Na3LiTi4Ir4Sn4 (P-43m)

Na3LiTi4Ir4Sn4 was derived from LiZrRhSn (F-43m) by replacing Zr by Ti, then replacing Rh by Ir, then replacing 75% of the Li by Na in an ordered pattern.

Method
HSE06: hybrid DFT (VASP), gave the structure
r2SCAN: meta-GGA DFT (VASP), relaxed for itself
MACE-MPA-0: machine-learned potential, relaxed for itself

Computing times, on virtual CPUs of a shared Intel Xeon server
Method | k-points | One run
HSE06 (VASP) | 2×2×2 | 10 min on 16 CPUs
r2SCAN (VASP) | 4×4×4 | 3.8 min on 2 CPUs
SCAN+rVV10 (VASP) | 4×4×4 | 6.7 min on 2 CPUs
MACE-MPA-0 | n/a | under 1 s on 1 CPU
One run is the wall time to compute the 16-atom cell from scratch, at fixed geometry with those k-points, plus any analysis of its bands, orbitals and charges, which differs between methods. Semilocal runs correct the energies, forces and stresses of HSE06 (VASP) for a coarse k-mesh, and a single run's time leaves them out.

Spin-orbit coupling is left out of the properties listed below, though the crystal holds Ir. Optical values are for the mean permittivity over polarisations, from direct transitions, broadened by 0.1 eV or more, and lack excitons, local fields and phonons. They have a k-mesh of their own (6×6×6), which can leave them a few per cent off. For HSE06 they come from its own bands, often on a coarser mesh. The onset of absorption is not the band gap. In tests on known crystals, it was typically 23% too low in PBEsol and 8% too low in r2SCAN, but 9% too high with the hybrid HSE06. The HSE06 k-mesh is coarse, which can put its gap about 0.1 eV off.

Properties
Band gap (eV): HSE06 gives 1.78, r2SCAN gives 1.13
Formation energy (eV/atom): HSE06 gives −0.537, r2SCAN gives −0.512, MACE-MPA-0 gives −0.353
Volume per atom (Å³): HSE06 gives 16.23, r2SCAN gives 16.43, MACE-MPA-0 gives 16.61
Onset of strong absorption (10 per μm), in eV: HSE06 gives 2.21, r2SCAN gives 1.70

In HSE06 the gap is direct in this ordered cell; the valence edge is mainly Ti d; the conduction edge is mainly Ti d.

Stability
At 0 K, PBEsol in the program VASP finds no imaginary vibration at the zone centre. Its HSE06 energy of mixing from LiTiIrSn and NaTiIrSn in the F-43m structure is +6 meV/atom.

Structure
The crystal is cubic (P-43m). Its primitive cell in extended XYZ format, in Å:
16
Lattice="-6.3799 0 0 0 0 6.3799 0 6.3799 0" pbc="T T T"
Na 0 0 0
Na 0 3.19 3.19
Na -3.19 3.19 0
Li -3.19 0 3.19
Ti -1.61 4.8 4.77
Ti -1.61 1.58 1.61
Ti -4.77 1.58 4.77
Ti -4.77 4.8 1.61
Ir -3.19 3.19 3.19
Ir -3.19 0 0
Ir 0 0 3.19
Ir 0 3.19 0
Sn -4.76 1.57 1.619
Sn -4.76 4.809 4.76
Sn -1.619 4.809 1.619
Sn -1.619 1.57 4.76